Relaxed structures: GeSi2O6

Biaxial strain was applied to GeSi2O6 in the (100) plane. Positive strain is tensile. Indices refer to the conventional cell of the ordered crystal (C222). On the hexagonal axes of the simpler crystal in which Si and Ge aren't told apart, (100) is of the type {11-20}. The atoms and the rest of the lattice relaxed, so that the only stress is the imposed one.

GeSi2O6 (C222), -2% biaxial strain in the (100) plane, relaxed in PBEsol (GPAW) (doubtful):
{"group": "C222", "cell": {"a": 5.276, "b": 8.902, "c": 5.581}, "sites": [["Ge", "2b", 0, 0.5, 0], ["O", "4h", 0, 0.2185, 0.5], ["O", "8l", 0.2141, 0.3992, 0.1754], ["Si", "4k", 0.25, 0.25, 0.339]]}

GeSi2O6 (C222), -1% biaxial strain in the (100) plane, relaxed in PBEsol (GPAW) (doubtful):
{"group": "C222", "cell": {"a": 5.224, "b": 8.993, "c": 5.638}, "sites": [["Ge", "2b", 0, 0.5, 0], ["O", "4h", 0, 0.2181, 0.5], ["O", "8l", 0.2127, 0.3977, 0.1744], ["Si", "4k", 0.25, 0.25, 0.3373]]}

GeSi2O6 (C222), +1% biaxial strain in the (100) plane, relaxed in PBEsol (GPAW) (doubtful):
{"group": "C222", "cell": {"a": 5.121, "b": 9.175, "c": 5.752}, "sites": [["Ge", "2b", 0, 0.5, 0], ["O", "4h", 0, 0.2167, 0.5], ["O", "8l", 0.209, 0.3948, 0.1731], ["Si", "4k", 0.25, 0.25, 0.3345]]}

GeSi2O6 (C222), +2% biaxial strain in the (100) plane, relaxed in PBEsol (GPAW) (doubtful):
{"group": "C222", "cell": {"a": 5.07, "b": 9.266, "c": 5.809}, "sites": [["Ge", "2b", 0, 0.5, 0], ["O", "4h", 0, 0.2158, 0.5], ["O", "8l", 0.2067, 0.3934, 0.1729], ["Si", "4k", 0.25, 0.25, 0.3333]]}

GeSi2O6 (C222), +2% biaxial strain in the (100) plane, other dimensions held, relaxed in PBEsol (GPAW) (doubtful):
{"group": "C222", "cell": {"a": 5.172, "b": 9.266, "c": 5.809}, "sites": [["Ge", "2b", 0, 0.5, 0], ["O", "4h", 0, 0.2178, 0.5], ["O", "8l", 0.2034, 0.3932, 0.1738], ["Si", "4k", 0.25, 0.25, 0.3353]]}
